Relaxed structures: Ru4Ir

The amount of Pd in Ru4Ir was varied, by putting it in place of one Ru atom (site 1 of 5) in cells of 30 and 10 atoms. In each cell the atoms and the lattice relaxed.

Pd substituting for Ru (site 1 of 5) in Ru4Ir (P-6m2), 4.17% Pd, relaxed in r2SCAN (VASP):
{"group": "P31m", "cell": {"a": 4.7, "c": 21.539}, "sites": [["Ir", "3c", 0, 0.6663, 0.7976], ["Ir", "3c", 0, 0.6667, 0.2007], ["Pd", "1a", 0, 0, 0.9015], ["Ru", "1a", 0, 0, 0.0984], ["Ru", "1a", 0, 0, 0.3024], ["Ru", "1a", 0, 0, 0.5], ["Ru", "1a", 0, 0, 0.6972], ["Ru", "2b", "1/3", "2/3", 0.0992], ["Ru", "2b", "1/3", "2/3", 0.3028], ["Ru", "2b", "1/3", "2/3", 0.4996], ["Ru", "2b", "1/3", "2/3", 0.6967], ["Ru", "2b", "1/3", "2/3", 0.9019], ["Ru", "3c", 0, 0.6644, 0.002], ["Ru", "3c", 0, 0.6664, 0.5991], ["Ru", "3c", 0, 0.6665, 0.4005]]}

Pd substituting for Ru (site 1 of 5) in Ru4Ir (P-6m2), 4.17% Pd, relaxed in PBEsol (VASP):
{"group": "P31m", "cell": {"a": 4.672, "c": 21.423}, "sites": [["Ir", "3c", 0, 0.6664, 0.7978], ["Ir", "3c", 0, 0.6668, 0.2007], ["Pd", "1a", 0, 0, 0.9015], ["Ru", "1a", 0, 0, 0.0985], ["Ru", "1a", 0, 0, 0.3024], ["Ru", "1a", 0, 0, 0.4999], ["Ru", "1a", 0, 0, 0.6973], ["Ru", "2b", "1/3", "2/3", 0.0992], ["Ru", "2b", "1/3", "2/3", 0.3027], ["Ru", "2b", "1/3", "2/3", 0.4997], ["Ru", "2b", "1/3", "2/3", 0.6969], ["Ru", "2b", "1/3", "2/3", 0.9018], ["Ru", "3c", 0, 0.6645, 0.0018], ["Ru", "3c", 0, 0.6665, 0.5991], ["Ru", "3c", 0, 0.6665, 0.4005]]}

Pd substituting for Ru (site 1 of 5) in Ru4Ir (P-6m2), 12.5% Pd, relaxed in r2SCAN (VASP):
10
Lattice="2.7182 0 0 -1.3591 2.354 0 0 0 21.6297" pbc="T T T"
Ru 0 0 0.125
Ru 0 1.569 2.169
Ir 0 0 4.369
Ru 0 1.569 6.566
Ru 0 0 8.667
Ru 0 1.569 10.797
Ru 0 0 12.931
Ru 0 1.569 15.041
Ir 0 0 17.174
Pd 0 1.569 19.496

Pd substituting for Ru (site 1 of 5) in Ru4Ir (P-6m2), 12.5% Pd, relaxed in PBEsol (VASP):
10
Lattice="2.702 0 0 -1.351 2.34 0 0 0 21.4997" pbc="T T T"
Ru 0 0 0.113
Ru 0 1.56 2.152
Ir 0 0 4.339
Ru 0 1.56 6.523
Ru 0 0 8.616
Ru 0 1.56 10.734
Ru 0 0 12.857
Ru 0 1.56 14.957
Ir 0 0 17.082
Pd 0 1.56 19.377
